Computed properties of Ni2Se3 (R-3c)

The starting structure is a calculated one from the Open Quantum Materials Database.

Method
PBEsol: plane-wave DFT (our DFT code), gave the structure
HSE06: hybrid DFT (our DFT code), at the PBEsol geometry
PET-OMat-S: machine-learned potential, relaxed for itself

Computing times, on virtual CPUs of a shared AMD EPYC server
Method | k-points | One run
PBEsol (our DFT code) | 7×7×7 | 41 s on 1 CPU
r2SCAN (VASP) | 7×7×7 | not given
HSE06 (our DFT code) | 7×7×7 | 60 s on 12 CPUs
PET-OMat-S | n/a | under 1 s on 1 CPU
PBEsol+DMFT (w2dynamics) | 6×6×6 | not given
One run is the wall time to compute the 10-atom cell from scratch, at fixed geometry with those k-points, plus any analysis of its bands, orbitals and charges, which differs between methods. DMFT's k-points and times are for primitive cells, which can have fewer atoms, and one run covers its bands and all the iterations of its loop.

The properties listed below are for a state with no moment on Ni. HSE06 tends to make a metal's bands too wide and its moments too large, so a GGA is often nearer to measurement. The density of states is a broadened average over interpolated bands, and can be 20% or more from the value at the Fermi level itself.

Structure
The crystal is trigonal (R-3c). Its primitive cell in JSON:
{"lattice_angstrom": [[3.0517, 1.7619, 5.1809], [-3.0517, 1.7619, 5.1809], [0.0, -3.5238, 5.1809]], "species": ["Ni", "Ni", "Ni", "Ni", "Se", "Se", "Se", "Se", "Se", "Se"], "fractional": [[0.6516, 0.6516, 0.6516], [0.3484, 0.3484, 0.3484], [0.8484, 0.8484, 0.8484], [0.1516, 0.1516, 0.1516], [0.0574, 0.4426, 0.75], [0.9426, 0.5574, 0.25], [0.75, 0.0574, 0.4426], [0.25, 0.9426, 0.5574], [0.4426, 0.75, 0.0574], [0.5574, 0.25, 0.9426]]}

Stability
At 0 K, PBEsol finds no imaginary vibration at the zone centre.

Properties
Property | Method and value
Formation energy (eV/atom) | PBEsol gives −0.308, PET-OMat-S gives −0.256
Volume per atom (Å³) | PBEsol gives 16.71, PET-OMat-S gives 17.44
Bulk modulus (GPa) | PBEsol gives 112, PET-OMat-S gives 97
Density of states within 0.4 eV of E_F (states/eV per atom) | PBEsol gives 0.59, HSE06 gives 0.43

It has no band gap in PBEsol, and the states at the Fermi level are mainly Se p and Ni d. It has none in HSE06 either. Dynamical mean-field theory (PBEsol+DMFT in w2dynamics; U = 8.5 eV and J = 0.93 eV on Ni d; a static U of 3 eV on Se p) describes the paramagnet at 600 K. Such results depend on U and J, and some true Mott insulators stay metals. The paramagnet is a Fermi liquid. It has a mass enhancement of 1.2 and no large unscreened d moment.